Relaxed structures: AuLi4

In AuLi4, a fraction x of the Au atoms was replaced by Cu. Every composition used one cell of 20 atoms with 4 of these sites, and the atoms and the lattice relaxed.

CuAu3Li16 (I4/m), relaxed in PBEsol:
{"group": "I4/m", "cell": {"a": 8.728, "c": 8.195}, "sites": [["Au", "2b", 0, 0, 0.5], ["Au", "4d", 0, 0.5, 0.25], ["Cu", "2a", 0, 0, 0], ["Li", "8h", 0.0887, 0.3021, 0], ["Li", "8h", 0.0889, 0.3017, 0.5], ["Li", "16i", 0.0902, 0.8018, 0.2503]]}

CuAu3Li16 (I4/m), relaxed in r2SCAN+SOC:
{"group": "I4/m", "cell": {"a": 8.749, "c": 8.272}, "sites": [["Au", "2b", 0, 0, 0.5], ["Au", "4d", 0, 0.5, 0.25], ["Cu", "2a", 0, 0, 0], ["Li", "8h", 0.0869, 0.3036, 0], ["Li", "8h", 0.0884, 0.3015, 0.5], ["Li", "16i", 0.0889, 0.8011, 0.2516]]}

CuAuLi8 (I41/a), relaxed in r2SCAN:
{"group": "I4_1/a", "origin": 2, "cell": {"a": 8.8, "c": 8.247}, "sites": [["Au", "4b", 0, 0.25, 0.625], ["Cu", "4a", 0, 0.25, 0.125], ["Li", "16f", 0.0886, 0.0518, 0.8741], ["Li", "16f", 0.0895, 0.0511, 0.376]]}

CuAuLi8 (I41/a), relaxed in PBEsol:
{"group": "I4_1/a", "origin": 2, "cell": {"a": 8.742, "c": 8.152}, "sites": [["Au", "4b", 0, 0.25, 0.625], ["Cu", "4a", 0, 0.25, 0.125], ["Li", "16f", 0.0896, 0.052, 0.8748], ["Li", "16f", 0.0899, 0.0514, 0.3753]]}

CuAuLi8 (I41/a), relaxed in r2SCAN+SOC:
{"group": "I4_1/a", "origin": 2, "cell": {"a": 8.777, "c": 8.239}, "sites": [["Au", "4b", 0, 0.25, 0.625], ["Cu", "4a", 0, 0.25, 0.125], ["Li", "16f", 0.0879, 0.0528, 0.8736], ["Li", "16f", 0.0896, 0.0504, 0.3767]]}

Cu3AuLi16 (I4/m), relaxed in PBEsol:
{"group": "I4/m", "cell": {"a": 8.76, "c": 8.097}, "sites": [["Au", "2a", 0, 0, 0], ["Cu", "2b", 0, 0, 0.5], ["Cu", "4d", 0, 0.5, 0.25], ["Li", "8h", 0.0904, 0.3021, 0.5], ["Li", "8h", 0.0908, 0.3011, 0], ["Li", "16i", 0.0893, 0.8018, 0.2499]]}

Cu3AuLi16 (I4/m), relaxed in r2SCAN+SOC:
{"group": "I4/m", "cell": {"a": 8.817, "c": 8.184}, "sites": [["Au", "2a", 0, 0, 0], ["Cu", "2b", 0, 0, 0.5], ["Cu", "4d", 0, 0.5, 0.25], ["Li", "8h", 0.0889, 0.3024, 0.5], ["Li", "8h", 0.0908, 0.2992, 0], ["Li", "16i", 0.0887, 0.8026, 0.2487]]}

CuLi4 (I4/m), relaxed in r2SCAN:
{"group": "I4/m", "cell": {"a": 6.251, "c": 4.078}, "sites": [["Cu", "2a", 0, 0, 0], ["Li", "8h", 0.1085, 0.7119, 0.5]]}

CuLi4 (I4/m), relaxed in PBEsol:
{"group": "I4/m", "cell": {"a": 6.201, "c": 4.026}, "sites": [["Cu", "2a", 0, 0, 0], ["Li", "8h", 0.108, 0.7116, 0.5]]}

CuLi4 (I4/m), relaxed in r2SCAN+SOC:
{"group": "I4/m", "cell": {"a": 6.256, "c": 4.071}, "sites": [["Cu", "2a", 0, 0, 0], ["Li", "8h", 0.1084, 0.712, 0.5]]}
